Crystal record: BTeF (R3m)

This crystal was modelled from BSeF (R3m) by replacing Se by Te.

How was it computed?
r2SCAN+D3(BJ): meta-GGA DFT (VASP), gave the structure
HSE06+D3(BJ): hybrid DFT (VASP), at the r2SCAN+D3(BJ) geometry

Computing times, on virtual CPUs of a shared Intel Xeon server
Method | k-points | One run
r2SCAN+D3(BJ) (VASP) | 11×11×11 | 3.9 min on 1 CPU
r2SCAN+rVV10 (VASP) | 11×11×11 | 5.2 min on 2 CPUs
mTASK (VASP) | 11×11×11 | 16 min on 1 CPU
ωB97X (VASP) | 6×6×6 | 8.7 min on 2 CPUs
HSE06+D3(BJ) (VASP) | 6×6×6 | 7 min on 2 CPUs
RPA@r2SCAN (VASP) | n/a | 34 min on 8 CPUs
HSE06+BSE (VASP) | 9×9×9 | 14 min on 16 CPUs
One run is the wall time to compute the 3-atom cell from scratch, at fixed geometry with those k-points, plus any analysis of its bands, orbitals and charges, which differs between methods. The time of a method with +BSE in its name includes its semilocal bands and screening, but not the run whose gap it borrows. The RPA's time for a cell covers about twenty starts of its program, on the primitive cell and several k-meshes, which count as one run.

Spin-orbit coupling is left out of the properties listed below, though the crystal holds Te. For the thermal conductivity, force constants were fitted to randomly displaced supercells, with k-meshes of their own, for the phonons' Boltzmann equation with three-phonon, four-phonon and isotope scattering. The crystal is perfect, ordered and at its 0 K volume, and conduction and scattering by electrons are left out. With r2SCAN or PBEsol, half of about 90 measured crystals came within a fifth and nine in ten within a factor of 2, not counting the softest and most anharmonic, for which no value is given. Where no program gave Born charges under r2SCAN, PBEsol's were used, which in eleven tests changed a value by up to 4%. In about ten layered crystals, r2SCAN with dispersion was typically 40% too high along the layers, and 0.8 to 2.2 times the measured value across them. A learned potential lacks long-range dipole forces, and is typically 10 to 25% from DFT.

Where are the atoms?
The crystal is trigonal (R3m). Its primitive cell in extended XYZ format, in Å:
3
Lattice="-1.8041 3.1248 0 1.8041 3.1248 0 -1.8041 -1.0416 -5.2541" pbc="T T T"
B 0 2.083 -5.231
F 0 2.083 -3.877
Te 0 4.166 -0.997

What does the calculation predict?
Property | Method and value
Band gap (eV) | r2SCAN+D3(BJ) gives 2.16, HSE06+D3(BJ) gives 2.65
Formation energy (eV/atom) | r2SCAN+D3(BJ) gives −1.103
Volume per atom (Å³) | r2SCAN+D3(BJ) gives 19.75
Mean lattice thermal conductivity at 300 K (W/(m K)) | r2SCAN+D3(BJ) gives 10.6

In r2SCAN+D3(BJ) the gap is indirect; the valence edge is mainly Te p and B p; the conduction edge is mainly B s and Te p. In VASP, rev-vdW-DF2 gives a mean lattice thermal conductivity at 300 K of 7.8 W/(m K) (while in Quantum ESPRESSO it gives 9.5 W/(m K)). ωB97X typically makes a semiconductor's gap 4.2 eV too wide. The hybrid ωB97X in the program VASP disagrees on the band gap, giving 6.97 eV. The machine-learned potential PET-MAD-S 1.6+D3(BJ) disagrees on the mean lattice thermal conductivity at 300 K, giving 13.3 W/(m K). Excitons were added by the Bethe-Salpeter equation (HSE06+BSE, in VASP), on r2SCAN bands moved rigidly to the gap of HSE06+D3(BJ). In tests, such excitons' binding energies lay 10 to 90% above those of published calculations. The ions are held still. In a polar crystal their screening weakens the real binding, at times severalfold if it is well under 1 eV. The equation's k-mesh and limited bands can put its refractive index 5% off, or 10% near the absorption edge. HSE06's gap is often 1 to 3 eV too narrow in a wide-gap crystal, and about 1 eV in a thin film, which puts the excitons too low by as much, and an index up to 15% too high. In HSE06+BSE, the lowest direct exciton's binding energy is 0.47 eV, the lowest bright exciton's energy is 2.94 eV and the mean refractive index at 589 nm is 3.01. The binding energy counts from the smallest direct gap, and that exciton is bright.

What is known of its stability?
At 0 K, r2SCAN+D3(BJ) finds no imaginary vibration at the zone centre. The RPA's numerical error is about 5 meV per atom in a crystal with a clear gap and 15 in one without, or at times three times that, so it doesn't resolve smaller differences. In RPA@r2SCAN (VASP), at the r2SCAN+D3(BJ) geometry, this crystal's formation energy from the elements is −1.092 eV/atom.